Relaxed structures: Ba6Cu3AlGa20

A second Al atom was put on Ga sites at different distances from the first, in Al-doped Ba2CuGa7. All runs used one cell of 30 atoms, in which the atoms and the lattice relaxed.

Ba6Cu3AlGa20 (C222), relaxed in r2SCAN:
{"group": "C222", "cell": {"a": 6.343, "b": 19.059, "c": 10.819}, "sites": [["Al", "2b", 0, 0.5, 0], ["Ba", "4k", 0.25, 0.25, 0.7548], ["Ba", "8l", 0.2492, 0.0837, 0.2516], ["Cu", "2a", 0, 0, 0], ["Cu", "4g", 0, 0.3397, 0], ["Ga", "2c", 0, 0.5, 0.5], ["Ga", "2d", 0, 0, 0.5], ["Ga", "4g", 0, 0.1637, 0], ["Ga", "4h", 0, 0.168, 0.5], ["Ga", "4h", 0, 0.332, 0.5], ["Ga", "4k", 0.25, 0.25, 0.1147], ["Ga", "4k", 0.25, 0.25, 0.3654], ["Ga", "8l", 0.2473, 0.0821, 0.8766], ["Ga", "8l", 0.2497, 0.0839, 0.6309]]}

Ba6Cu3AlGa20 (C222), relaxed in PBEsol:
{"group": "C222", "cell": {"a": 6.283, "b": 18.875, "c": 10.689}, "sites": [["Al", "2b", 0, 0.5, 0], ["Ba", "4k", 0.25, 0.25, 0.7551], ["Ba", "8l", 0.2495, 0.0837, 0.2515], ["Cu", "2a", 0, 0, 0], ["Cu", "4g", 0, 0.3392, 0], ["Ga", "2c", 0, 0.5, 0.5], ["Ga", "2d", 0, 0, 0.5], ["Ga", "4g", 0, 0.1635, 0], ["Ga", "4h", 0, 0.1682, 0.5], ["Ga", "4h", 0, 0.3318, 0.5], ["Ga", "4k", 0.25, 0.25, 0.1148], ["Ga", "4k", 0.25, 0.25, 0.363], ["Ga", "8l", 0.2471, 0.0821, 0.8758], ["Ga", "8l", 0.2497, 0.084, 0.6321]]}

Ba6Cu3Al2Ga19 (P1), close pair, relaxed in r2SCAN:
30
Lattice="4.5025 4.4841 0 -4.5069 8.9727 0.0025 -0.002 0.002 10.8213" pbc="T T T"
Cu 0.052 0.064 0.005
Al 2.158 2.205 0.012
Ga -2.218 6.808 0.007
Cu -0.141 8.995 0.002
Ga 2.238 8.988 1.228
Ga 2.288 4.475 1.31
Ga -2.286 8.977 1.385
Ba -0.019 2.249 2.745
Ba 0.005 6.724 2.665
Ba 0.002 11.213 2.703
Ga 2.247 4.49 3.986
Ga -2.249 8.961 4.013
Ga 2.242 8.974 3.951
Ga -0.02 4.509 5.402
Ga -2.249 6.707 5.415
Ga 2.227 6.745 5.407
Ga 0.018 8.971 5.413
Ga -2.24 11.22 5.414
Ga -0.011 13.442 5.412
Ga -0.011 2.251 6.804
Ga -0.002 6.732 6.856
Ga 0.006 11.212 6.858
Ba 2.239 4.495 8.098
Ba -2.251 8.968 8.077
Ba -2.246 4.488 8.163
Ga -0.022 2.212 9.443
Ga 0.025 6.724 9.558
Al -0.001 11.243 9.571
Cu 0.075 4.38 10.811
Ga 2.299 6.701 10.819

Ba6Cu3Al2Ga19 (P1), close pair, relaxed in PBEsol:
30
Lattice="4.4579 4.4394 -0.0003 -4.4623 8.8831 0.0027 -0.0026 0.0019 10.6983" pbc="T T T"
Cu 0.044 0.076 0.009
Al 2.125 2.185 0.012
Ga 2.288 6.632 0.001
Ga -2.185 6.743 0.006
Cu -0.128 8.889 0.008
Ga 2.211 8.901 1.216
Ga 2.264 4.431 1.304
Ga -2.265 8.887 1.377
Ba 0.005 6.657 2.634
Ba -0.016 2.227 2.717
Ba 0 11.101 2.664
Ga 2.224 4.447 3.926
Ga 2.219 8.887 3.88
Ga -2.225 8.871 3.958
Ga -0.023 4.468 5.337
Ga 2.2 6.681 5.344
Ga -0.011 13.302 5.349
Ga -2.228 6.637 5.355
Ga 0.021 8.88 5.351
Ga -2.214 11.108 5.353
Ga -0.011 2.228 6.73
Ga -0.004 6.664 6.799
Ga 0.006 11.098 6.801
Ba 2.218 4.446 8.005
Ba -2.228 8.879 7.991
Ba -2.227 4.444 8.073
Ga -0.026 2.194 9.316
Ga 0.032 6.645 9.444
Al -0.001 11.133 9.466
Cu 0.063 4.34 10.688

Ba6Cu3Al2Ga19 (C2), middle pair, relaxed in r2SCAN:
{"group": "C2", "cell": {"a": 6.337, "b": 19.034, "c": 10.855, "beta": 90.0}, "sites": [["Al", "2a", 0, 0.1629, 0], ["Al", "2a", 0, 0.5037, 0], ["Ba", "4c", 0.249, 0.7504, 0.2483], ["Ba", "4c", 0.249, 0.9163, 0.7518], ["Ba", "4c", 0.25, 0.0833, 0.2553], ["Cu", "2a", 0, 0.0065, 0], ["Cu", "2a", 0, 0.3333, 0], ["Cu", "2a", 0, 0.6602, 0], ["Ga", "2a", 0, 0.8333, 0], ["Ga", "2b", 0, 0.1682, 0.5], ["Ga", "2b", 0, 0.3334, 0.5], ["Ga", "2b", 0, 0.4984, 0.5], ["Ga", "2b", 0, 0.6682, 0.5], ["Ga", "2b", 0, 0.8333, 0.5], ["Ga", "2b", 0, 0.9985, 0.5], ["Ga", "4c", 0.2479, 0.918, 0.1179], ["Ga", "4c", 0.2479, 0.7487, 0.882], ["Ga", "4c", 0.2498, 0.916, 0.3665], ["Ga", "4c", 0.2499, 0.7506, 0.6334], ["Ga", "4c", 0.25, 0.5833, 0.1277], ["Ga", "4c", 0.25, 0.5833, 0.3709]]}

Ba6Cu3Al2Ga19 (C2), middle pair, relaxed in PBEsol:
{"group": "C2", "cell": {"a": 6.275, "b": 18.851, "c": 10.726, "beta": 90.0}, "sites": [["Al", "2a", 0, 0.1627, 0], ["Al", "2a", 0, 0.5038, 0], ["Ba", "4c", 0.2494, 0.7504, 0.2479], ["Ba", "4c", 0.2494, 0.9163, 0.752], ["Ba", "4c", 0.25, 0.0833, 0.2552], ["Cu", "2a", 0, 0.0062, 0], ["Cu", "2a", 0, 0.3334, 0], ["Cu", "2a", 0, 0.6606, 0], ["Ga", "2a", 0, 0.8333, 0], ["Ga", "2b", 0, 0.1685, 0.5], ["Ga", "2b", 0, 0.3333, 0.5], ["Ga", "2b", 0, 0.4982, 0.5], ["Ga", "2b", 0, 0.6685, 0.5], ["Ga", "2b", 0, 0.8333, 0.5], ["Ga", "2b", 0, 0.9982, 0.5], ["Ga", "4c", 0.2472, 0.9181, 0.1184], ["Ga", "4c", 0.2475, 0.7486, 0.8817], ["Ga", "4c", 0.2498, 0.916, 0.3646], ["Ga", "4c", 0.2498, 0.7507, 0.6355], ["Ga", "4c", 0.2499, 0.5833, 0.1288], ["Ga", "4c", 0.25, 0.5833, 0.3702]]}

Ba6Cu3Al2Ga19 (P2), far pair, relaxed in r2SCAN:
{"group": "P2", "cell": {"a": 6.349, "b": 10.82, "c": 10.047, "beta": 108.29}, "sites": [["Al", "1c", 0.5, 0, 0], ["Al", "1d", 0.5, 0.8899, 0.5], ["Ba", "1b", 0, 0.7536, 0.5], ["Ba", "1d", 0.5, 0.2446, 0.5], ["Ba", "2e", 0.1657, 0.2525, 0.8328], ["Ba", "2e", 0.3318, 0.7478, 0.1664], ["Cu", "1a", 0, 0.9998, 0], ["Cu", "2e", 0.3363, 0.0001, 0.6801], ["Ga", "1a", 0, 0.4995, 0], ["Ga", "1b", 0, 0.1156, 0.5], ["Ga", "1b", 0, 0.3658, 0.5], ["Ga", "1c", 0.5, 0.4997, 0], ["Ga", "1d", 0.5, 0.6366, 0.5], ["Ga", "2e", 0.1565, 0.0002, 0.3246], ["Ga", "2e", 0.1658, 0.6299, 0.832], ["Ga", "2e", 0.1676, 0.8751, 0.8366], ["Ga", "2e", 0.1695, 0.5001, 0.3367], ["Ga", "2e", 0.3294, 0.1231, 0.1646], ["Ga", "2e", 0.333, 0.5, 0.6634], ["Ga", "2e", 0.3337, 0.3689, 0.168]]}

Ba6Cu3Al2Ga19 (P2), far pair, relaxed in PBEsol:
{"group": "P2", "cell": {"a": 6.287, "b": 10.697, "c": 9.949, "beta": 108.3}, "sites": [["Al", "1c", 0.5, 0.0001, 0], ["Al", "1d", 0.5, 0.8907, 0.5], ["Ba", "1b", 0, 0.7542, 0.5], ["Ba", "1d", 0.5, 0.2438, 0.5], ["Ba", "2e", 0.1661, 0.2527, 0.8331], ["Ba", "2e", 0.3323, 0.7479, 0.1666], ["Cu", "1a", 0, 0.9996, 0], ["Cu", "2e", 0.3344, 0.0006, 0.6803], ["Ga", "1a", 0, 0.4993, 0], ["Ga", "1b", 0, 0.1158, 0.5], ["Ga", "1b", 0, 0.3634, 0.5], ["Ga", "1c", 0.5, 0.4996, 0], ["Ga", "1d", 0.5, 0.639, 0.5], ["Ga", "2e", 0.1544, 0.0003, 0.3234], ["Ga", "2e", 0.1656, 0.6306, 0.8318], ["Ga", "2e", 0.1676, 0.8736, 0.8375], ["Ga", "2e", 0.17, 0.5001, 0.3373], ["Ga", "2e", 0.3292, 0.1238, 0.1647], ["Ga", "2e", 0.3328, 0.4999, 0.6627], ["Ga", "2e", 0.3339, 0.3677, 0.1683]]}
